Relaxed structures: Ru2PAs

Films of Ru2PAs with (010) faces were cut to different thicknesses. Each has the bulk's composition, and bare surfaces. Indices refer to the conventional cell of the ordered crystal (Pmc21). The in-plane lattice was held at the bulk's, and all atoms relaxed.

The (010) surface of Ru2PAs (Pmc21), 12.9 Å film, relaxed in PBE (VASP):
16
Lattice="5.6745 0 0 0 3.2082 0 0 0 25.0244" pbc="T T F"
Ru 2.811 0 6.674
As 4.494 1.604 7.137
P 1.251 0 8.215
Ru 2.92 1.604 9.144
Ru 0.042 1.604 9.379
P 3.978 0 10.399
As 1.702 1.604 11.34
Ru 5.499 0 12.049
Ru 2.662 0 12.975
As 4.54 1.604 13.685
P 1.141 0 14.626
Ru 2.88 1.604 15.646
Ru 0.083 1.604 15.88
P 4.088 0 16.809
As 1.657 1.604 17.888
Ru 5.648 0 18.35
